Crystal record: YSc4BN6 (P3m1)

This crystal was built from InGa4BN6 (P3m1; itself made from GaN by substitution) by replacing In by Y, then replacing Ga by Sc.

We optimised the atoms and lattice with plane-wave PBEsol in VASP, keeping the symmetry. For comparison we relaxed it with the machine-learned potential PET-MAD-S 1.6.

Computing times, on virtual CPUs of a shared server
Method | k-points | One run
PBEsol (VASP) | 9×9×2 | 3.1 min on 1 CPU
PET-MAD-S 1.6 | n/a | under 1 s on 1 CPU
One run is the wall time to compute the 12-atom cell from scratch, at fixed geometry with those k-points, plus any analysis of its bands, orbitals and charges, which differs between methods.

The cell's proportions changed by 24% as it relaxed. A machine-learned potential finds that this structure, once disturbed, distorts and gains at least 243 meV per atom.

The crystal is trigonal (P3m1). Its primitive cell in POSCAR format:
YSc4BN6
1.0
3.6013 0 0
-1.8006 3.1188 0
0 0 14.3098
B N Sc Y
1 6 4 1
Direct
0.6667 0.3333 0.3648
0 0 0.3303
0.6667 0.3333 0.1246
0 0 0.6277
0.6667 0.3333 0.4642
0 0 0.9581
0.6667 0.3333 0.7932
0 0 0.4791
0.6667 0.3333 0.6486
0 0 0.8135
0.6667 0.3333 0.9797
0 0 0.1663

Y has 4 N at 2.16 to 2.35 Å.

At 0 K, PET-MAD-S 1.6 finds it unstable, with imaginary vibration at the zone centre (down to 353i cm⁻¹).

Property | Method and value
Band gap (eV) | PBEsol gives 0.04
Formation energy (eV/atom) | PBEsol gives −1.399, PET-MAD-S 1.6 gives −1.520
Volume per atom (Å³) | PBEsol gives 13.39, PET-MAD-S 1.6 gives 13.68